Relaxed structures: YCu

In YCu, a fraction x of the Y atoms was replaced by Sc. Every composition used one cell of 8 atoms with 4 of these sites, and the atoms and the lattice relaxed.

Y3ScCu4 (Im-3m), relaxed in PBEsol (our DFT code):
{"group": "Im-3m", "cell": {"a": 6.748}, "sites": [["Cu", "8c", 0.25, 0.25, 0.25], ["Sc", "2a", 0, 0, 0], ["Y", "6b", 0, 0, 0.5]]}

Y3ScCu4 (Im-3m), relaxed in LDA (SIESTA):
{"group": "Im-3m", "cell": {"a": 6.626}, "sites": [["Cu", "8c", 0.25, 0.25, 0.25], ["Sc", "2a", 0, 0, 0], ["Y", "6b", 0, 0, 0.5]]}

YScCu2 (P4/mmm), relaxed in PBEsol (our DFT code):
{"group": "P4/mmm", "cell": {"a": 4.694, "c": 3.326}, "sites": [["Cu", "2e", 0, 0.5, 0.5], ["Sc", "1a", 0, 0, 0], ["Y", "1c", 0.5, 0.5, 0]]}

YScCu2 (P4/mmm), relaxed in LDA (VASP):
{"group": "P4/mmm", "cell": {"a": 4.636, "c": 3.288}, "sites": [["Cu", "2e", 0, 0.5, 0.5], ["Sc", "1a", 0, 0, 0], ["Y", "1c", 0.5, 0.5, 0]]}

YScCu2 (P4/mmm), relaxed in r2SCAN (our DFT code):
{"group": "P4/mmm", "cell": {"a": 4.741, "c": 3.358}, "sites": [["Cu", "2e", 0, 0.5, 0.5], ["Sc", "1a", 0, 0, 0], ["Y", "1c", 0.5, 0.5, 0]]}

YSc3Cu4 (Im-3m), relaxed in PBEsol (our DFT code):
{"group": "Im-3m", "cell": {"a": 6.532}, "sites": [["Cu", "8c", 0.25, 0.25, 0.25], ["Sc", "6b", 0, 0, 0.5], ["Y", "2a", 0, 0, 0]]}

YSc3Cu4 (Im-3m), relaxed in r2SCAN (our DFT code):
{"group": "Im-3m", "cell": {"a": 6.592}, "sites": [["Cu", "8c", 0.25, 0.25, 0.25], ["Sc", "6b", 0, 0, 0.5], ["Y", "2a", 0, 0, 0]]}

YSc3Cu4 (Im-3m), relaxed in LDA (SIESTA):
{"group": "Im-3m", "cell": {"a": 6.422}, "sites": [["Cu", "8c", 0.25, 0.25, 0.25], ["Sc", "6b", 0, 0, 0.5], ["Y", "2a", 0, 0, 0]]}
